Cs2IrCl4I2 (I4/mmm)

Cs2IrCl4I2 was built from Cs2IrCl4Br2 (I4/mmm) by replacing Br by I.

We optimised the atoms and lattice with plane-wave r2SCAN in VASP, keeping the symmetry. For comparison we relaxed it with PBEsol (VASP) and the machine-learned potential MACE-MPA-0.

Computing times, on virtual CPUs of a shared Intel Xeon server
Method | k-points | One run
r2SCAN (VASP) | 6×6×6 | not given
r2SCAN (GPAW) | 6×6×6 | 5 min on 8 CPUs
PBEsol (VASP) | 6×6×6 | not given
SCAN+rVV10 (VASP) | 6×6×6 | not given
MACE-MPA-0 | n/a | under 1 s on 1 CPU
One run is the wall time to compute the 9-atom cell from scratch, at fixed geometry with those k-points, plus any analysis of its bands, orbitals and charges, which differs between methods.

r2SCAN tends to overstate a metal's moments. r2SCAN often misses the gap of magnetic compounds like this one. The formation energy's elemental references include the I2 molecule. The density of states is a broadened average over interpolated bands, and can be 20% or more from the value at the Fermi level itself. Bulk Cs2IrCl4I2 was computed with parallel spins. At its relaxed geometry under PBEsol, one antiparallel start ends within 15 meV per magnetic atom, so the true order is left open. That test may not hold for r2SCAN, which finds much larger moments.

data_Cs2IrCl4I2
_symmetry_space_group_name_H-M 'I4/mmm'
_symmetry_Int_Tables_number 139
_cell_length_a 7.974
_cell_length_b 7.974
_cell_length_c 9.456
_cell_angle_alpha 90
_cell_angle_beta 90
_cell_angle_gamma 90
loop_
_atom_site_label
_atom_site_fract_x
_atom_site_fract_y
_atom_site_fract_z
Cl1 0.2093 0.2093 0
I1 0 0 0.2813
Cs1 0 0.5 0.25
Ir1 0 0 0

Property | r2SCAN | PBEsol | MACE-MPA-0
Formation energy (eV/atom) | −1.315 | n/a | −1.207
Spin moment per atom (μB) | 0.11 | 0.04 | n/a
Volume per atom (Å³) | 33.41 | n/a | 37.35
Bulk modulus (GPa) | n/a | n/a | 9
Density of states within 0.4 eV of E_F (states/eV per atom) | 0.64 | 0.85 | n/a

It has no band gap in r2SCAN, and the states at the Fermi level are mainly Ir d. The hybrid HSE06 in the program VASP has no result, as it failed a test of convergence.

At 0 K, MACE-MPA-0 finds no imaginary vibration in a supercell of 72 atoms.